Relaxed structures: InGa3Se4

One point defect at a time was put into InGa3Se4: Se vacancy (site 2 of 4); In vacancy. The perfect cell has 32 atoms. Its lattice was held, and the atoms relaxed.

A neutral Se vacancy (site 2 of 4) in InGa3Se4 (P3m1), 32-atom cell, relaxed in PBE+D3(BJ):
{"group": "P3m1", "cell": {"a": 7.666, "c": 16.067}, "sites": [["Ga", "1a", 0, 0, 0.5868], ["Ga", "1c", "2/3", "1/3", 0.0784], ["Ga", "1c", "2/3", "1/3", 0.9262], ["Ga", "3d", 0.1549, 0.3098, 0.0773], ["Ga", "3d", 0.1641, 0.3283, 0.923], ["Ga", "3d", 0.5005, 0.001, 0.585], ["In", "1a", 0, 0, 0.4239], ["In", "3d", 0.5007, 0.0015, 0.4218], ["Se", "1a", 0, 0, 0.8474], ["Se", "1b", "1/3", "2/3", 0.3361], ["Se", "1b", "1/3", "2/3", 0.6564], ["Se", "3d", 0.0024, 0.5012, 0.1461], ["Se", "3d", 0.3307, 0.1654, 0.3349], ["Se", "3d", 0.3344, 0.1672, 0.6578], ["Se", "3d", 0.5004, 0.0008, 0.8536]]}
